Relaxed structures: GeBiSbTe4

In GeBiSbTe4, a fraction x of the Bi atoms was replaced by Sc. Every composition used one cell of 14 atoms with 2 of these sites, and the atoms and the lattice relaxed.

GeScSbTe4 (R3m), relaxed in rev-vdW-DF2 (VASP):
{"group": "R3m", "cell": {"a": 4.212, "c": 41.476}, "sites": [["Ge", "3a", 0, 0, 0.4296], ["Sb", "3a", 0, 0, 0.0022], ["Sc", "3a", 0, 0, 0.5737], ["Te", "3a", 0, 0, 0.1295], ["Te", "3a", 0, 0, 0.2842], ["Te", "3a", 0, 0, 0.7099], ["Te", "3a", 0, 0, 0.8709]]}
